Sr2IrRhO8 (C2)

This crystal was modelled from SrIrO4 (C2/c) by replacing 50% of the Ir by Rh in an ordered pattern.

How was it computed?
r2SCAN: meta-GGA DFT (VASP), gave the structure
MACE-MPA-0: machine-learned potential, relaxed for itself

Computing times, on virtual CPUs of a shared Intel Xeon server
Method | k-points | One run
r2SCAN (VASP) | 7×7×7 | not given
r2SCAN (GPAW) | 7×7×7 | 20 min on 8 CPUs
MACE-MPA-0 | n/a | under 1 s on 1 CPU
PBEsol+DMFT (w2dynamics) | 8×8×8 | not given
One run is the wall time to compute the 12-atom cell from scratch, at fixed geometry with those k-points, plus any analysis of its bands, orbitals and charges, which differs between methods. DMFT's k-points and times are for primitive cells, which can have fewer atoms, and one run covers its bands and all the iterations of its loop.

The density of states is a broadened average over interpolated bands, and can be 20% or more from the value at the Fermi level itself.

What does the calculation predict?
Method | Formation energy (eV/atom) | Volume per atom (Å³) | Bulk modulus (GPa) | Density of states within 0.4 eV of E_F (states/eV per atom)
r2SCAN | −1.507 | 14.75 | n/a | 0.77
MACE-MPA-0 | −1.558 | 15.45 | 60 | n/a

It has no band gap in r2SCAN, and the states at the Fermi level are mainly O p, Ir d and Rh d. Dynamical mean-field theory (PBEsol+DMFT in w2dynamics; U = 4.5 eV and J = 0.67 eV on Rh d; a static U of 8 eV on O p) describes the paramagnet at 600 K. Such results depend on U and J, and some true Mott insulators stay metals. The paramagnet is a Fermi liquid. It has a mass enhancement of 1.1 and no large unscreened d moment.

What is known of its stability?
At 0 K, MACE-MPA-0 finds no imaginary vibration in a supercell of 24 atoms. Its r2SCAN energy of mixing from SrIrO4 and SrRhO4 in the C2/c structure is +15 meV/atom.

Where are the atoms?
Monoclinic, C2 (No. 5), with a = 5.414 Å, b = 13.155 Å, c = 4.973 Å, β = 92.5°
O 4c (0.314, 0.9578, 0.168), 4c (0.316, 0.0438, 0.671), 4c (0.233, 0.3313, 0.418), 4c (0.270, 0.1665, 0.084)
Sr 2b (0, 0.1695, 1/2), 2a (0, 0.8342, 0)
Rh 2b (0, 0.4295, 1/2)
Ir 2a (0, 0.5679, 0)